Crystal record: Mo3SSe2Te3 (P3m1)

This crystal was modelled from Pt3SSe2Te3 (P3m1; itself made from PtSe2 by substitution) by replacing Pt by Mo.

How was it computed?
Structure relaxed by rVV10 in our DFT code. Also run on that structure: the hybrid HSE06 (our DFT code) and the hybrid HSEsol+SOC (our DFT code).

Computing times, on virtual CPUs of a shared AMD EPYC server
Method | k-points | One run
rVV10 (our DFT code) | 9×9×2 | 35 s on 1 CPU
r2SCAN+rVV10 (our DFT code) | 9×9×2 | 41 s on 1 CPU
mBEEF (VASP) | 9×9×2 | not given
HSE06 (our DFT code) | 9×9×2 | 79 s on 6 CPUs
HSEsol+SOC (our DFT code) | 9×9×2 | 4.5 min on 16 CPUs
One run is the wall time to compute the 9-atom cell from scratch, at fixed geometry with those k-points, plus any analysis of its bands, orbitals and charges, which differs between methods.

The cell's proportions changed by 51% as it relaxed. A machine-learned potential finds that this structure, once disturbed, distorts and gains at least 109 meV per atom. The formation energy's elemental references include the S8 molecule. HSE06 tends to make a metal's bands too wide and its moments too large, so a GGA is often nearer to measurement. HSEsol+SOC tends to make a metal's bands too wide and its moments too large, so a GGA is often nearer to measurement. HSEsol is HSE06's screened hybrid on PBEsol in place of PBE. The density of states is a broadened average over interpolated bands, and can be 20% or more from the value at the Fermi level itself. The geometry comes from the rVV10 functional, which tends to make lattice constants too large, by up to about 3%.

Where are the atoms?
data_Mo3SSe2Te3
_symmetry_space_group_name_H-M 'P3m1'
_symmetry_Int_Tables_number 156
_cell_length_a 3.436
_cell_length_b 3.436
_cell_length_c 20.568
_cell_angle_alpha 90
_cell_angle_beta 90
_cell_angle_gamma 120
loop_
_atom_site_label
_atom_site_fract_x
_atom_site_fract_y
_atom_site_fract_z
S1 0 0 0.577
Se1 0.6667 0.3333 0.4386
Se2 0 0 0.9059
Te1 0 0 0.2632
Te2 0.6667 0.3333 0.0816
Te3 0.6667 0.3333 0.7431
Mo1 0.3333 0.6667 0.9857
Mo2 0.3333 0.6667 0.3589
Mo3 0.3333 0.6667 0.6462

What does the calculation predict?
Property | Method and value
Formation energy (eV/atom) | rVV10 gives −0.241
Volume per atom (Å³) | rVV10 gives 23.36
Density of states at E_F (states/eV per atom) | rVV10 gives 0.43, HSE06 gives 0.27, HSEsol+SOC gives 0.25
Highest phonon at Γ (cm⁻¹) | rVV10 gives 334

It has no band gap in rVV10, and the states at the Fermi level are mainly Mo d and Te p. It has none in HSE06 or HSEsol+SOC either.

What is known of its stability?
At 0 K, rVV10 finds a vibration that is very soft or unstable.